HfMnO4 (P2/c)

The starting structure is a calculated one from the Alexandria database (agm002364116).

HSE06: hybrid DFT (our DFT code), gave the structure
r2SCAN: meta-GGA DFT (our DFT code), relaxed for itself
CHGNet 0.3.0: machine-learned potential, relaxed for itself

Computing times, on virtual CPUs of a shared AMD EPYC server
Method | k-points | One run
HSE06 (our DFT code) | 5×4×4 | 1.9 min on 4 CPUs
HSE06 (VASP) | 3×3×3 | not given
r2SCAN (our DFT code) | 6×5×5 | 1.8 min on 1 CPU
r2SCAN+rVV10 (our DFT code) | 6×5×5 | 61 s on 1 CPU
HISS (our DFT code) | 3×3×3 | 1.8 min on 1 CPU
CHGNet 0.3.0 | n/a | under 1 s on 1 CPU
PBEsol+DMFT (w2dynamics) | 8×8×6 | not given
One run is the wall time to compute the 12-atom cell from scratch, at fixed geometry with those k-points, plus any analysis of its bands, orbitals and charges, which differs between methods. Semilocal runs correct the energies, forces and stresses of HSE06 (our DFT code) and HSE06 (VASP) for a coarse k-mesh, and a single run's time leaves them out. DMFT's k-points and times are for primitive cells, which can have fewer atoms, and one run covers its bands and all the iterations of its loop.

The formation energy's elemental references include antiferromagnetic fcc Mn. Bulk HfMnO4 was computed with parallel spins. At its relaxed geometry under PBEsol, the lower of two antiparallel starts ends about 55 meV per magnetic atom lower, so the moment, gap and stability given are not the ground state's.

The crystal is monoclinic (P2/c). Its primitive cell in POSCAR format:
HfMnO4
1.0
4.7224 0 -0.1139
0 5.2412 0
-0.5261 0 4.9709
O Mn Hf
8 2 2
Direct
0.2269 0.0851 0.471
0.7731 0.9149 0.529
0.7731 0.0851 0.029
0.2269 0.9149 0.971
0.2583 0.3987 0.8997
0.7417 0.6013 0.1003
0.7417 0.3987 0.6003
0.2583 0.6013 0.3997
0 0.1605 0.75
0 0.8395 0.25
0.5 0.7098 0.75
0.5 0.2902 0.25

Property | HSE06 | r2SCAN | CHGNet 0.3.0
Band gap (eV) | 2.65 | 1.34 | n/a
Formation energy (eV/atom) | −2.573 | −2.854 | n/a
Spin moment per atom (μB) | 0.50 | 0.50 | n/a
Volume per atom (Å³) | 10.23 | 10.20 | 10.95

The hybrid HISS in our DFT code disagrees on the band gap, giving 3.39 eV. Dynamical mean-field theory (PBEsol+DMFT in w2dynamics; U = 6.8 eV and J = 0.76 eV on Mn d; a static U of 8 eV on O p) describes the paramagnet at 600 K. Such results depend on U and J, and a gap is typically 0.6 eV off. The paramagnet is an insulator, whose states are 59% Mn d just below the gap and 59% just above. It has a gap of about 1.6 eV and unscreened d moments of up to 2.9 μB.

At 0 K, PBEsol in our DFT code finds no imaginary vibration at the zone centre.